Relaxed structures from a DFT study of Zr on Mg's site in MgF2 (P42/mnm)

They can include metastable forms and reference structures, such as a clean host or a free molecule. Learned potentials proposed many of the starting structures, and made any amorphous part.

A periodic cell (F52Mg25Zr, charge +2), relaxed in r2SCAN:
78
Lattice="9.2388 0 -3.0447 0 4.6194 -9.1341 4.6194 9.2388 0" pbc="T T T"
F 10.179 8.287 -10.66
F 10.148 12.93 -10.66
F 8.324 5.525 -10.614
Mg 6.835 7.01 -10.634
F 8.356 10.077 -10.631
Mg 11.452 11.463 -10.597
F 10.633 6.003 -9.18
F 12.456 12.477 -9.178
Mg 4.637 4.623 -9.136
F 1.425 6.033 -9.137
F 6.023 6.024 -9.143
F 7.851 7.796 -9.145
F 3.236 7.856 -9.14
Mg 9.269 9.161 -9.112
Mg 4.617 9.28 -9.149
F 10.618 10.603 -9.085
F 5.983 10.734 -9.139
F 7.788 12.498 -9.147
Mg 9.244 4.612 -8.963
F 5.541 8.36 -7.657
F 12.963 10.188 -7.671
F 0.915 3.713 -7.588
F 5.517 3.704 -7.615
F 3.694 5.536 -7.638
F 8.303 5.513 -7.55
Mg 6.922 6.937 -7.597
Mg 2.418 7.007 -7.56
F 10.163 8.293 -7.587
F 8.356 10.094 -7.62
F 3.698 10.181 -7.638
Mg 7.033 11.48 -7.604
Mg 11.537 11.557 -7.605
F 3.209 3.237 -6.105
F 7.829 3.193 -6.065
Mg 4.608 4.643 -6.103
F 6.007 6.03 -6.095
F 10.616 5.979 -6.132
F 7.86 7.824 -6.083
Mg 9.254 9.215 -6.075
Mg 4.649 9.268 -6.144
F 10.65 10.624 -6.074
F 6.03 10.669 -6.114
Mg 9.214 4.59 -6.034
F 3.246 7.879 -6.046
Mg 2.328 2.299 -4.573
Mg 6.827 2.381 -4.577
F 5.505 3.766 -4.556
F 3.698 5.566 -4.592
Mg 11.445 6.849 -4.619
Mg 2.311 6.929 -4.567
Mg 6.942 6.919 -4.581
F 5.564 8.344 -4.631
F 12.943 10.148 -4.606
F 8.348 10.153 -4.562
F 0.901 3.666 -4.502
F 10.167 3.676 -4.542
F 8.321 5.495 -4.519
F 10.17 8.321 -4.54
Mg 4.625 9.239 -3.214
F 3.246 3.255 -3.094
Mg 4.591 4.7 -3.066
Zr 9.231 0.011 -3.045
F 1.412 1.376 -2.999
F 6.082 1.355 -3.033
F 7.887 3.113 -3.039
Mg 9.249 4.575 -3.029
F 10.627 6.002 -3.039
F 6.008 6.066 -3.032
F 7.838 7.835 -3.034
F 12.434 7.829 -3.038
F 3.232 7.851 -3
Mg 9.227 9.233 -3.042
Mg 2.413 2.394 -1.581
F 5.505 3.78 -1.551
F 3.718 0.928 -1.519
F 3.683 5.57 -1.516
Mg 7.025 6.849 -1.542
F 5.532 8.337 -1.549

A periodic cell (F52Mg25Zr, atomic moments summing to 1.5 μB), relaxed in r2SCAN:
78
Lattice="9.2388 0 -3.0447 0 4.6194 -9.1341 4.6194 9.2388 0" pbc="T T T"
F 10.144 8.301 -10.651
Mg 6.881 6.923 -10.631
F 8.336 10.127 -10.64
Mg 11.466 11.491 -10.604
F 10.105 12.922 -10.615
F 8.142 5.465 -10.386
F 1.606 6.066 -9.193
F 6.031 10.668 -9.151
Zr 0.002 4.619 -9.133
Mg 4.596 4.642 -9.126
F 10.63 6.03 -9.132
F 5.936 6.073 -9.092
F 7.815 7.84 -9.124
F 3.26 7.892 -9.138
Mg 9.226 9.197 -9.122
Mg 4.639 9.274 -9.144
F 10.607 10.596 -9.096
F 12.435 12.412 -9.101
F 7.817 12.483 -9.119
Mg 9.21 4.613 -9.02
F 12.943 10.149 -7.66
F 5.517 3.711 -7.62
F 3.706 5.538 -7.586
Mg 6.915 6.934 -7.601
Mg 2.353 6.965 -7.603
F 10.145 8.312 -7.6
F 5.542 8.361 -7.624
F 8.325 10.129 -7.614
F 3.704 10.166 -7.622
Mg 6.954 11.528 -7.6
Mg 11.528 11.539 -7.596
F 8.314 5.536 -7.542
F 0.925 3.648 -7.388
F 3.257 3.205 -6.088
F 7.81 3.243 -6.097
Mg 4.63 4.622 -6.09
Mg 9.236 4.603 -6.056
F 6.016 6.022 -6.086
F 10.638 5.999 -6.095
F 7.847 7.835 -6.092
F 3.225 7.858 -6.083
Mg 9.234 9.235 -6.088
Mg 4.627 9.255 -6.123
F 6.052 10.615 -6.081
F 10.606 10.652 -6.09
F 12.939 10.209 -4.79
Mg 2.335 2.318 -4.582
Mg 6.909 2.329 -4.579
F 5.538 3.728 -4.564
F 10.159 3.691 -4.556
F 3.718 5.545 -4.578
F 8.321 5.497 -4.554
Mg 2.312 6.929 -4.567
Mg 6.948 6.923 -4.577
Mg 11.51 6.892 -4.575
F 5.549 8.322 -4.636
F 10.157 8.32 -4.593
F 8.346 10.146 -4.559
F 0.92 3.709 -4.518
Mg 4.654 9.245 -3.159
F 1.427 1.447 -3.077
F 6.046 1.374 -3.059
F 3.256 3.262 -3.082
Mg 4.637 4.66 -3.056
F 6.048 6.018 -3.054
F 7.927 7.783 -3.086
Mg 9.267 9.215 -3.052
F 7.831 3.189 -3.027
Mg 9.223 4.584 -3.034
F 10.603 5.965 -3.04
F 3.233 7.827 -3.045
F 12.256 7.792 -2.984
F 5.723 8.395 -1.793
F 3.758 0.936 -1.563
Mg 2.396 2.367 -1.574
F 5.527 3.73 -1.538
F 3.718 5.556 -1.527
Mg 6.982 6.934 -1.547

A periodic cell (F52Mg25Zr, charge -2, atomic moments summing to 1.4 μB), relaxed in r2SCAN:
78
Lattice="9.2388 0 -3.0447 0 4.6194 -9.1341 4.6194 9.2388 0" pbc="T T T"
F 8.193 9.94 -10.837
F 10.186 13.039 -10.673
Mg 6.878 6.972 -10.634
Mg 11.55 11.622 -10.645
F 8.189 5.557 -10.489
F 10.176 8.481 -10.523
F 8.473 11.727 -9.301
F 6.035 10.696 -9.157
F 7.741 3.301 -9.051
Mg 4.429 4.56 -9.118
Zr 0.348 4.83 -9.116
F 5.934 6.057 -9.115
F 7.788 7.903 -9.106
F 3.25 7.958 -9.143
Mg 4.611 9.314 -9.139
Mg 9.144 9.43 -9.14
F 10.722 10.636 -9.12
Mg 9.176 4.673 -9.049
F 10.595 6.045 -9.003
F 2.423 4.097 -8.868
Mg 2.187 6.927 -7.682
Mg 6.959 11.655 -7.672
F 5.472 3.743 -7.576
F 8.269 5.587 -7.562
Mg 6.864 6.965 -7.617
Mg 11.524 7.021 -7.63
F 5.525 8.396 -7.617
F 10.114 8.417 -7.618
F 3.732 10.24 -7.618
F 12.93 10.193 -7.639
Mg 11.504 11.586 -7.598
F 3.808 5.69 -7.524
F 8.224 10.105 -7.499
F 5.334 12.742 -7.29
F 3.214 3.283 -6.096
F 7.798 3.279 -6.093
Mg 4.599 4.697 -6.073
Mg 9.214 4.696 -6.088
F 6.033 6.039 -6.06
F 10.596 6.121 -6.101
F 7.832 7.831 -6.07
F 3.203 7.896 -6.09
Mg 9.209 9.244 -6.078
Mg 4.601 9.29 -6.115
F 6.059 10.623 -6.074
F 10.573 10.688 -6.103
F 10.218 3.856 -4.685
F 12.846 10.162 -4.744
Mg 6.895 2.339 -4.589
Mg 2.303 2.358 -4.587
F 5.488 3.735 -4.58
F 8.324 5.532 -4.55
Mg 6.935 6.934 -4.551
Mg 11.536 6.968 -4.564
F 5.514 8.325 -4.629
F 10.14 8.366 -4.576
F 8.337 10.18 -4.565
F 0.88 3.755 -4.52
F 3.688 5.583 -4.542
F 1.381 1.413 -3.172
F 6.004 1.445 -3.066
F 3.217 3.235 -3.058
F 7.773 3.214 -3.084
Mg 9.313 4.481 -3.059
F 6.022 5.995 -3.09
F 7.896 7.833 -3.066
F 3.183 7.886 -3.076
F 12.397 7.866 -3.064
Mg 4.62 9.258 -3.121
Mg 4.589 4.64 -3.044
F 10.617 6.042 -3.032
Mg 9.256 9.277 -3.045
F 5.559 8.197 -1.806
F 3.743 0.942 -1.577
F 5.516 3.767 -1.525
F 3.708 5.594 -1.546
Mg 7.022 6.89 -1.543
Mg 2.205 2.273 -1.45

A periodic cell (F52Mg25Zr, charge -1, atomic moments summing to 0.7 μB), relaxed in r2SCAN:
78
Lattice="9.2388 0 -3.0447 0 4.6194 -9.1341 4.6194 9.2388 0" pbc="T T T"
F 8.2 9.948 -10.79
F 10.184 13.04 -10.681
F 8.262 5.569 -10.573
Mg 6.875 6.973 -10.636
F 10.169 8.438 -10.574
Mg 11.535 11.615 -10.647
F 8.414 11.822 -9.276
F 6.001 10.741 -9.159
F 7.734 3.306 -9.068
Mg 4.479 4.562 -9.125
Zr 0.363 4.797 -9.108
F 5.964 6.036 -9.128
F 3.224 7.925 -9.15
F 7.806 7.866 -9.113
Mg 4.596 9.309 -9.145
Mg 9.173 9.358 -9.136
F 10.688 10.634 -9.13
Mg 9.157 4.673 -9.018
F 10.597 6.032 -9.049
F 2.326 4.161 -8.875
Mg 2.228 6.942 -7.659
F 12.927 10.199 -7.65
Mg 6.985 11.627 -7.666
F 5.483 3.74 -7.569
F 3.797 5.667 -7.551
Mg 6.865 6.966 -7.61
Mg 11.525 6.998 -7.629
F 5.519 8.394 -7.637
F 10.122 8.388 -7.619
F 3.716 10.236 -7.626
Mg 11.497 11.581 -7.605
F 8.268 5.582 -7.549
F 8.246 10.094 -7.526
F 5.334 12.795 -7.312
F 3.212 3.282 -6.104
F 7.809 3.253 -6.086
Mg 4.603 4.693 -6.072
Mg 9.213 4.678 -6.072
F 6.02 6.047 -6.063
F 10.601 6.097 -6.096
F 7.828 7.836 -6.073
F 3.202 7.889 -6.095
Mg 9.213 9.237 -6.079
Mg 4.602 9.291 -6.127
F 6.052 10.642 -6.095
F 10.609 10.66 -6.089
Mg 6.891 2.344 -4.582
Mg 2.3 2.355 -4.587
F 5.5 3.742 -4.566
F 10.185 3.813 -4.64
Mg 6.926 6.942 -4.558
Mg 11.526 6.971 -4.569
F 5.512 8.339 -4.63
F 10.136 8.365 -4.572
F 8.332 10.185 -4.569
F 12.924 10.169 -4.645
F 0.877 3.749 -4.518
F 8.31 5.528 -4.543
F 3.685 5.577 -4.547
F 1.373 1.42 -3.143
F 6.005 1.448 -3.059
F 7.845 3.162 -3.072
Mg 9.29 4.543 -3.058
F 6.01 6.022 -3.073
F 7.888 7.832 -3.064
F 3.185 7.896 -3.067
F 12.395 7.888 -3.063
Mg 4.605 9.267 -3.145
F 3.211 3.236 -3.05
Mg 4.584 4.648 -3.042
F 10.614 6.051 -3.035
Mg 9.245 9.281 -3.048
F 5.577 8.273 -1.775
F 3.718 0.93 -1.559
Mg 7.025 6.882 -1.553
Mg 2.229 2.291 -1.481
F 5.521 3.773 -1.523
F 3.696 5.593 -1.54

A periodic cell (F52Mg25Zr, charge -1, atomic moments summing to 2 μB), relaxed in r2SCAN:
78
Lattice="9.2388 0 -3.0447 0 4.6194 -9.1341 4.6194 9.2388 0" pbc="T T T"
Mg 6.883 6.904 -10.644
F 10.142 8.307 -10.639
F 8.338 10.132 -10.646
Mg 11.458 11.482 -10.589
F 10.081 12.912 -10.594
F 8.078 5.421 -10.354
F 1.681 6.087 -9.24
F 6.073 10.616 -9.156
Mg 4.574 4.651 -9.126
F 10.628 6.028 -9.101
F 5.914 6.084 -9.085
F 7.81 7.836 -9.126
F 3.271 7.917 -9.136
Mg 9.212 9.201 -9.124
Mg 4.637 9.288 -9.139
F 10.598 10.589 -9.078
F 7.858 12.449 -9.108
F 12.412 12.402 -9.072
Zr 4.621 13.855 -9.133
Mg 9.203 4.603 -9.034
F 12.941 10.143 -7.672
F 5.515 3.719 -7.621
F 3.712 5.537 -7.566
Mg 2.317 6.928 -7.626
Mg 6.911 6.93 -7.608
F 10.138 8.316 -7.6
F 5.542 8.353 -7.62
F 8.316 10.126 -7.611
F 3.699 10.153 -7.603
Mg 6.928 11.536 -7.605
Mg 11.525 11.538 -7.581
F 8.322 5.55 -7.544
F 0.894 3.552 -7.279
F 3.278 3.19 -6.088
F 7.782 3.294 -6.111
Mg 4.636 4.616 -6.088
Mg 9.241 4.618 -6.058
F 6.021 6.022 -6.082
F 10.647 6.016 -6.079
F 3.216 7.841 -6.099
F 7.841 7.835 -6.096
Mg 4.622 9.24 -6.12
Mg 9.227 9.242 -6.09
F 6.082 10.562 -6.067
F 10.585 10.667 -6.09
F 12.969 10.305 -4.897
Mg 2.338 2.32 -4.597
Mg 6.935 2.322 -4.573
F 5.547 3.731 -4.567
F 10.164 3.705 -4.575
F 3.725 5.542 -4.578
F 8.321 5.504 -4.559
Mg 2.312 6.929 -4.567
Mg 6.951 6.927 -4.57
Mg 11.546 6.929 -4.552
F 5.541 8.308 -4.634
F 10.15 8.32 -4.612
F 8.348 10.139 -4.556
F 0.922 3.715 -4.506
F 6.006 1.408 -3.07
F 1.45 1.456 -3.106
F 3.265 3.269 -3.1
Mg 4.651 4.657 -3.054
F 6.053 6.021 -3.052
F 3.235 7.83 -3.077
F 7.949 7.773 -3.094
Mg 9.289 9.206 -3.052
Mg 4.66 9.255 -3.145
F 7.791 3.24 -3.022
Mg 9.225 4.57 -3.039
F 10.592 5.94 -3.042
F 12.18 7.772 -2.939
F 5.787 8.438 -1.826
F 3.781 0.946 -1.584
Mg 2.405 2.376 -1.59
F 5.524 3.725 -1.533
F 3.721 5.55 -1.539
Mg 6.98 6.953 -1.534

A periodic cell (F52Mg25Zr, charge +1, atomic moments summing to 0.8 μB), relaxed in r2SCAN:
78
Lattice="9.2388 0 -3.0447 0 4.6194 -9.1341 4.6194 9.2388 0" pbc="T T T"
F 10.166 8.311 -10.65
F 10.141 12.933 -10.651
Mg 6.884 6.961 -10.63
F 8.337 10.113 -10.638
Mg 11.469 11.479 -10.606
F 8.306 5.545 -10.471
Mg 4.621 4.627 -9.133
F 5.998 6.034 -9.124
F 10.648 6.025 -9.146
F 1.47 6.076 -9.136
F 7.83 7.834 -9.125
F 3.244 7.862 -9.139
Mg 9.242 9.196 -9.115
Mg 4.631 9.269 -9.149
F 10.612 10.61 -9.098
F 5.994 10.709 -9.14
F 7.796 12.493 -9.141
F 12.438 12.459 -9.145
Mg 9.239 4.617 -8.981
F 12.952 10.178 -7.675
F 5.514 3.709 -7.619
F 3.702 5.541 -7.616
Mg 6.92 6.937 -7.598
Mg 2.391 6.998 -7.567
F 10.152 8.308 -7.598
F 5.536 8.353 -7.64
F 8.334 10.125 -7.616
F 3.699 10.166 -7.631
Mg 6.983 11.521 -7.596
Mg 11.531 11.554 -7.606
F 8.309 5.527 -7.546
F 0.933 3.69 -7.427
F 3.24 3.219 -6.086
F 7.817 3.222 -6.085
Mg 4.621 4.629 -6.093
F 6.012 6.024 -6.091
F 10.621 5.985 -6.119
F 7.851 7.833 -6.086
F 3.242 7.872 -6.059
Mg 9.242 9.228 -6.085
Mg 4.642 9.262 -6.131
F 6.045 10.636 -6.093
F 10.622 10.639 -6.093
Mg 9.22 4.595 -6.047
F 12.929 10.168 -4.751
Mg 2.332 2.303 -4.572
Mg 6.88 2.336 -4.582
F 5.529 3.732 -4.561
F 3.711 5.549 -4.58
Mg 2.312 6.929 -4.567
Mg 6.943 6.921 -4.579
Mg 11.472 6.86 -4.612
F 5.554 8.331 -4.631
F 10.161 8.317 -4.562
F 8.349 10.148 -4.56
F 0.911 3.679 -4.503
F 10.164 3.691 -4.547
F 8.327 5.505 -4.538
Mg 4.625 9.241 -3.195
F 3.251 3.247 -3.08
Mg 4.621 4.662 -3.063
F 6.033 6.023 -3.053
F 7.865 7.824 -3.054
F 1.425 1.399 -3.033
F 6.066 1.364 -3.036
F 7.869 3.148 -3.038
Mg 9.232 4.589 -3.029
F 10.619 5.996 -3.04
F 3.216 7.832 -3.033
F 12.392 7.782 -3.042
Mg 9.241 9.231 -3.046
F 5.558 8.312 -1.706
Mg 2.393 2.378 -1.572
F 3.722 0.925 -1.527
F 5.526 3.744 -1.54
F 3.697 5.546 -1.527
Mg 6.979 6.896 -1.548
Zr 4.623 9.239 -0.005

A periodic cell (F52Mg25Zr, charge +2), relaxed in r2SCAN:
78
Lattice="9.2388 0 -3.0447 0 4.6194 -9.1341 4.6194 9.2388 0" pbc="T T T"
Mg 6.851 7.014 -10.613
F 10.203 8.296 -10.646
F 8.362 10.074 -10.634
Mg 11.474 11.465 -10.586
F 10.173 12.935 -10.649
F 8.323 5.534 -10.545
F 10.654 6.003 -9.168
F 12.484 12.466 -9.163
Mg 4.655 4.623 -9.125
F 6.028 6.035 -9.128
F 1.444 6.06 -9.129
F 7.864 7.809 -9.129
F 3.261 7.854 -9.134
Mg 9.279 9.175 -9.104
Mg 4.64 9.277 -9.139
F 10.632 10.61 -9.079
F 6.016 10.71 -9.132
F 7.83 12.483 -9.141
Mg 9.272 4.603 -8.951
F 12.98 10.184 -7.657
F 0.925 3.727 -7.606
F 5.54 3.709 -7.605
F 3.712 5.538 -7.629
Mg 6.941 6.936 -7.584
F 10.182 8.3 -7.584
F 5.559 8.36 -7.641
F 8.367 10.099 -7.608
F 3.713 10.176 -7.63
Mg 7.044 11.489 -7.604
Mg 11.555 11.557 -7.597
F 8.325 5.514 -7.548
Mg 2.441 7.011 -7.549
F 3.227 3.24 -6.1
F 7.843 3.207 -6.061
Mg 4.626 4.645 -6.095
F 6.025 6.03 -6.082
F 10.632 5.987 -6.12
F 7.882 7.82 -6.071
Mg 9.27 9.217 -6.071
Mg 4.665 9.272 -6.133
F 10.655 10.634 -6.07
F 6.043 10.677 -6.11
Mg 9.232 4.598 -6.031
F 3.267 7.878 -6.037
F 12.947 10.162 -4.661
Mg 2.35 2.298 -4.569
Mg 6.84 2.39 -4.581
F 3.712 5.565 -4.584
Mg 2.326 6.932 -4.56
Mg 6.962 6.917 -4.569
Mg 11.468 6.852 -4.61
F 5.59 8.346 -4.628
F 8.372 10.155 -4.552
F 0.927 3.667 -4.49
F 10.189 3.683 -4.539
F 5.527 3.772 -4.541
F 8.333 5.484 -4.506
F 10.186 8.321 -4.538
Mg 4.655 9.229 -3.209
F 3.268 3.254 -3.088
Mg 4.603 4.706 -3.057
Zr 9.197 0.07 -3.035
F 6.127 1.345 -3.027
F 1.438 1.375 -2.996
F 7.934 3.074 -3.03
Mg 9.273 4.576 -3.019
F 10.644 6.008 -3.029
F 6.012 6.08 -3.022
F 3.256 7.845 -2.997
F 7.856 7.839 -3.022
F 12.435 7.836 -3.032
Mg 9.251 9.23 -3.033
Mg 2.437 2.397 -1.579
F 5.528 3.78 -1.551
F 3.746 0.933 -1.515
F 3.698 5.565 -1.503
Mg 7.034 6.857 -1.529
F 5.54 8.351 -1.512

A periodic cell (F52Mg25Zr, charge +2), relaxed in r2SCAN:
78
Lattice="9.2388 0 -3.0447 0 4.6194 -9.1341 4.6194 9.2388 0" pbc="T T T"
F 10.162 8.299 -10.653
F 8.272 10.039 -10.684
F 10.133 12.934 -10.668
Mg 6.791 6.995 -10.608
Mg 11.443 11.467 -10.614
F 8.217 5.509 -10.465
F 10.601 5.994 -9.189
F 1.39 6.082 -9.154
F 3.224 7.838 -9.156
Mg 4.6 9.265 -9.157
F 5.966 10.692 -9.153
F 12.447 12.432 -9.171
F 7.798 12.46 -9.166
Mg 4.602 4.607 -9.145
F 5.951 6.04 -9.131
F 7.804 7.808 -9.145
Mg 9.209 9.185 -9.125
F 10.568 10.614 -9.115
Mg 9.236 4.57 -8.974
F 0.835 3.779 -7.698
F 5.513 8.353 -7.652
F 3.66 10.159 -7.656
F 12.921 10.157 -7.668
F 5.495 3.706 -7.623
F 3.656 5.52 -7.649
F 8.277 5.497 -7.573
Mg 6.893 6.923 -7.597
Mg 11.504 6.924 -7.628
Mg 2.397 7.001 -7.566
F 10.126 8.303 -7.613
F 8.287 10.101 -7.627
Mg 6.96 11.51 -7.635
Mg 11.504 11.54 -7.624
F 3.167 3.235 -6.122
F 7.79 3.197 -6.086
Mg 4.575 4.634 -6.114
Mg 9.178 4.59 -6.052
F 5.976 6.015 -6.097
F 10.571 5.989 -6.13
F 7.845 7.791 -6.082
F 3.222 7.864 -6.055
Mg 9.203 9.21 -6.103
Mg 4.611 9.268 -6.149
F 10.564 10.644 -6.108
F 5.969 10.697 -6.134
F 12.837 10.133 -4.787
F 5.561 8.343 -4.661
Mg 2.296 2.285 -4.588
Mg 6.776 2.371 -4.631
F 10.157 3.685 -4.567
F 3.648 5.545 -4.61
Mg 6.912 6.897 -4.585
Mg 11.433 6.858 -4.631
F 10.138 8.32 -4.57
F 8.321 10.145 -4.569
F 0.888 3.661 -4.499
F 5.495 3.773 -4.541
F 8.258 5.432 -4.501
Mg 4.623 9.19 -3.23
Zr 9.038 0.217 -3.053
F 6.111 1.313 -3.051
F 8.009 2.873 -3.054
F 3.23 3.24 -3.11
Mg 4.542 4.713 -3.076
F 10.593 6.013 -3.053
F 12.378 7.876 -3.055
Mg 9.201 9.207 -3.056
F 1.391 1.36 -3.015
Mg 9.251 4.555 -3.035
F 5.93 6.108 -3.035
F 3.22 7.808 -3.034
F 7.797 7.826 -3.037
Mg 2.394 2.381 -1.602
F 5.495 3.776 -1.592
F 3.708 0.923 -1.543
F 3.641 5.545 -1.514
Mg 6.954 6.869 -1.535
F 5.449 8.403 -1.459

A periodic cell (F128Mg63Zr, charge +2), relaxed in r2SCAN:
192
Lattice="-9.2388 -9.2388 0 9.2388 -9.2388 0 0 -9.2388 12.1788" pbc="T T T"
F -1.34 -15.364 0.002
Mg 0.01 -13.853 0.001
F -3.225 -12.465 0.001
F 1.416 -12.481 0
F 6.02 -12.457 0.001
F 3.24 -10.657 0
F 7.821 -10.655 0.001
F -6.111 -10.585 0.001
F -1.402 -10.646 0
Mg -4.607 -9.231 0.001
Mg 0.001 -9.24 0.001
Mg 4.609 -9.249 0
Zr 9.233 -9.233 -0.001
F 6.117 -7.898 0.001
F -7.822 -7.822 0.001
F -3.238 -7.823 0
F 1.404 -7.834 0.001
F -6.018 -6.022 0
F -1.414 -5.998 0.001
F 3.225 -6.014 0
Mg -4.619 -4.62 0.001
Mg -0.008 -4.627 0
Mg 4.618 -4.618 0.001
F 1.345 -3.122 0
F -3.725 -14.753 1.512
F 0.915 -14.805 1.516
F -5.514 -12.964 1.514
F -0.925 -12.988 1.514
F 3.719 -12.96 1.531
Mg -6.859 -11.615 1.55
Mg -2.308 -11.55 1.517
Mg 2.312 -11.553 1.52
F -3.742 -10.163 1.515
F 0.917 -10.156 1.506
F 5.564 -10.152 1.515
F -5.562 -8.328 1.515
F -0.915 -8.325 1.506
F 3.744 -8.315 1.514
Mg -2.31 -6.926 1.52
Mg 2.309 -6.928 1.517
F -3.718 -5.52 1.53
F 0.926 -5.492 1.514
F -0.913 -3.674 1.515
F -0.907 -17.575 1.572
Mg -2.381 -16.1 1.552
Mg 2.402 -16.081 1.592
Mg 6.839 -11.638 1.593
F -8.335 -10.141 1.562
F -3.193 -17.09 3.042
F 1.385 -17.096 3.014
F -1.387 -15.288 3.042
F -3.224 -12.465 3.03
F 1.408 -12.479 3.03
F -7.852 -12.427 3.041
F -6.046 -10.626 3.042
F -1.4 -10.644 3.027
F 3.238 -10.649 3.03
F 7.856 -10.623 3.014
Mg 0.001 -9.239 3.01
F -3.236 -7.83 3.03
F 1.403 -7.836 3.027
F -1.407 -6 3.03
F 3.226 -6.015 3.03
F 3.231 -15.251 3.109
Mg -4.619 -13.859 3.061
Mg 0 -13.858 3.052
Mg 4.62 -13.86 3.075
F 6.009 -12.468 3.109
Mg -4.615 -9.24 3.051
Mg 4.616 -9.239 3.051
Mg 0.001 -4.62 3.051
Mg 0.002 -18.48 3.241
Mg -2.31 -11.551 4.548
F 0.917 -10.156 4.519
F -0.915 -8.323 4.52
Mg 2.312 -6.928 4.548
F 0.92 -19.398 4.646
F -0.92 -17.561 4.645
F 3.688 -17.58 4.562
Mg -2.321 -16.158 4.602
Mg 2.307 -16.174 4.611
F -3.707 -14.77 4.559
F 0.9 -14.792 4.562
F 5.532 -14.77 4.578
F -0.913 -12.957 4.561
F -5.53 -12.947 4.559
F 3.709 -12.949 4.579
F 8.341 -12.926 4.563
Mg -6.916 -11.561 4.601
Mg 2.314 -11.554 4.552
Mg 6.934 -11.545 4.611
F -3.715 -10.154 4.561
F 5.553 -10.138 4.562
F 3.717 -8.325 4.562
Mg -2.312 -6.926 4.551
F 0.915 -5.521 4.561
Mg 0.001 -9.24 5.999
F 1.403 -21.705 6.107
F -1.394 -19.873 6.113
F 3.228 -19.881 6.107
F -3.225 -17.077 6.108
F 1.394 -17.084 6.113
F -6.018 -15.259 6.071
F -1.4 -15.253 6.107
F 3.22 -15.259 6.111
Mg -4.618 -13.859 6.086
Mg 0.001 -13.859 6.09
Mg 4.62 -13.859 6.094
F -3.218 -12.459 6.069
F 1.402 -12.466 6.073
F 6.02 -12.459 6.11
F -1.392 -10.634 6.067
F 3.227 -10.641 6.073
Mg -4.619 -9.24 6.09
Mg 4.62 -9.24 6.09
F -3.226 -7.838 6.073
F 1.395 -7.846 6.067
F -1.401 -6.014 6.073
Mg 0.001 -4.621 6.09
Mg 0 -18.478 6.181
F 0.921 -10.158 7.535
F -0.918 -8.321 7.536
F -0.913 -22.197 7.619
Mg -2.311 -20.791 7.632
Mg 2.314 -20.793 7.628
F -3.716 -19.394 7.619
F -5.551 -17.58 7.618
F 3.716 -17.565 7.618
Mg -6.932 -16.173 7.569
Mg -2.312 -16.165 7.629
Mg 2.311 -16.167 7.632
Mg 6.918 -16.158 7.579
F -8.34 -14.793 7.618
F -3.707 -14.77 7.601
F 0.915 -14.761 7.619
F 5.531 -14.771 7.621
F -5.53 -12.948 7.602
F -0.898 -12.926 7.617
F 3.708 -12.948 7.621
Mg 2.323 -11.56 7.579
Mg -2.305 -11.545 7.569
F -3.686 -10.138 7.618
F 0.917 -19.395 7.66
F -0.916 -17.563 7.661
Mg 0.002 -9.241 8.94
Mg 0 -23.098 9.129
F -3.224 -21.705 9.15
Mg -4.615 -18.479 9.129
Mg 4.616 -18.478 9.128
F 6.045 -17.09 9.137
F -6.008 -15.25 9.071
F 3.226 -15.254 9.15
F 7.851 -15.288 9.139
Mg -4.618 -13.859 9.104
Mg 0.001 -13.859 9.129
Mg 4.62 -13.859 9.12
F -3.229 -12.468 9.071
F 1.387 -12.428 9.139
F 3.192 -10.626 9.139
F 1.408 -21.718 9.15
F -1.401 -19.883 9.154
F 3.237 -19.888 9.15
Mg 0.001 -18.479 9.17
F -7.853 -17.096 9.166
F -3.237 -17.07 9.15
F 1.402 -17.076 9.153
F -1.407 -15.24 9.15
F -1.383 -10.624 9.166
F 3.72 -22.199 10.65
F 8.332 -17.575 10.609
Mg -6.838 -16.081 10.588
Mg 6.858 -16.101 10.628
F -3.717 -14.758 10.649
Mg -2.4 -11.638 10.588
Mg 2.379 -11.616 10.63
F 0.904 -10.141 10.619
F 0.914 -24.045 10.665
F -0.925 -22.228 10.667
Mg -2.308 -20.79 10.663
Mg 2.311 -20.792 10.66
F -3.742 -19.403 10.665
F 0.917 -19.394 10.674
F 5.564 -19.391 10.664
F -5.562 -17.566 10.666
F -0.915 -17.563 10.674
F 3.744 -17.555 10.666
Mg -2.31 -16.166 10.66
Mg 2.309 -16.168 10.663
F 5.514 -14.753 10.669
F 0.925 -14.731 10.665
F 3.725 -12.964 10.666
F -0.913 -12.913 10.665
